Relaxed structures: Sr2Ni4GeSi

Films of Sr2Ni4GeSi with (10-10) faces were cut to different thicknesses. Each has the bulk's composition, and bare surfaces. The in-plane lattice was held at the bulk's, and all atoms relaxed.

Sr2Ni4GeSi (P-3m1), relaxed in PBEsol:
{"group": "P-3m1", "cell": {"a": 4.035, "c": 10.378}, "sites": [["Ge", "1a", 0, 0, 0], ["Ni", "2d", "1/3", "2/3", 0.5329], ["Ni", "2d", "1/3", "2/3", 0.9653], ["Si", "1b", 0, 0, 0.5], ["Sr", "2d", "1/3", "2/3", 0.2517]]}

The (10-10) surface of Sr2Ni4GeSi (P-3m1), 3.5 Å film, relaxed in r2SCAN:
8
Lattice="4.0533 0 0 0 10.4905 0 0 0 15.3296" pbc="T T F"
Ni 0 10.187 6.549
Ni 0 5.548 6.571
Sr 0 2.628 6.976
Ge 2.027 0 7.665
Si 2.027 5.245 7.665
Sr 0 7.862 8.353
Ni 0 0.303 8.78
Ni 0 4.942 8.758

The (10-10) surface of Sr2Ni4GeSi (P-3m1), 3.5 Å film, relaxed in PBEsol:
8
Lattice="4.0349 0 0 0 10.3779 0 0 0 15.3296" pbc="T T F"
Ni 0 5.512 6.574
Ni 0 10.05 6.552
Sr 0 2.601 6.962
Ge 2.017 0 7.665
Si 2.017 5.189 7.665
Sr 0 7.777 8.367
Ni 0 0.328 8.777
Ni 0 4.866 8.756

The (10-10) surface of Sr2Ni4GeSi (P-3m1), 7.0 Å film, relaxed in r2SCAN:
16
Lattice="4.0533 0 0 0 10.4905 0 0 0 18.8239" pbc="T T F"
Ni 0 10.248 6.606
Sr 0 2.627 6.676
Ni 0 5.465 6.677
Ge 2.027 0.053 7.627
Si 2.027 5.194 7.698
Sr 0 7.857 8.498
Ni 0 0.413 8.879
Ni 0 4.816 8.893
Ni 2.027 5.674 9.931
Ni 2.027 10.077 9.945
Sr 2.027 2.634 10.326
Si 0 5.296 11.126
Ge 0 10.438 11.196
Ni 2.027 5.025 12.147
Sr 2.027 7.864 12.147
Ni 2.027 0.243 12.218

The (10-10) surface of Sr2Ni4GeSi (P-3m1), 7.0 Å film, relaxed in PBEsol:
16
Lattice="4.0349 0 0 0 10.3779 0 0 0 18.8239" pbc="T T F"
Ni 0 10.121 6.609
Sr 0 2.602 6.689
Ni 0 5.429 6.681
Ge 2.017 0.053 7.633
Si 2.017 5.142 7.702
Sr 0 7.773 8.525
Ni 0 0.421 8.88
Ni 0 4.754 8.893
Ni 2.017 5.624 9.93
Ni 2.017 9.957 9.944
Sr 2.017 2.605 10.299
Si 0 5.236 11.122
Ge 0 10.325 11.191
Ni 2.017 4.949 12.143
Sr 2.017 7.776 12.135
Ni 2.017 0.257 12.215

The (10-10) surface of Sr2Ni4GeSi (P-3m1), 10.5 Å film, relaxed in r2SCAN:
24
Lattice="4.0533 0 0 0 10.4905 0 0 0 22.3182" pbc="T T F"
Ni 0 10.241 6.541
Sr 0 2.632 6.57
Ni 0 5.476 6.659
Ge 2.027 0.064 7.595
Si 2.027 5.193 7.714
Sr 0 7.862 8.491
Ni 0 0.42 8.828
Ni 0 4.824 8.895
Ni 2.027 5.572 9.995
Ni 2.027 10.172 9.956
Sr 2.027 2.629 10.132
Ge 0 0 11.159
Si 0 5.245 11.159
Sr 2.027 7.862 12.186
Ni 2.027 4.918 12.323
Ni 2.027 0.319 12.362
Ni 0 5.667 13.423
Ni 0 10.071 13.49
Sr 0 2.628 13.827
Si 2.027 5.298 14.604
Ge 2.027 10.426 14.723
Ni 0 5.014 15.659
Sr 0 7.858 15.748
Ni 0 0.25 15.777

The (10-10) surface of Sr2Ni4GeSi (P-3m1), 10.5 Å film, relaxed in PBEsol:
24
Lattice="4.0349 0 0 0 10.3779 0 0 0 22.3182" pbc="T T F"
Sr 0 2.608 6.607
Ni 0 10.115 6.553
Ni 0 5.441 6.669
Ge 2.017 0.059 7.608
Si 2.017 5.143 7.724
Sr 0 7.777 8.533
Ni 0 0.426 8.834
Ni 0 4.76 8.899
Ni 2.017 5.525 10
Ni 2.017 10.053 9.962
Sr 2.017 2.602 10.13
Ge 0 0 11.159
Si 0 5.189 11.159
Sr 2.017 7.776 12.189
Ni 2.017 4.853 12.319
Ni 2.017 0.325 12.357
Ni 0 5.618 13.419
Ni 0 9.952 13.484
Sr 0 2.601 13.785
Si 2.017 5.235 14.595
Ge 2.017 10.319 14.71
Ni 0 4.937 15.649
Sr 0 7.77 15.712
Ni 0 0.263 15.765
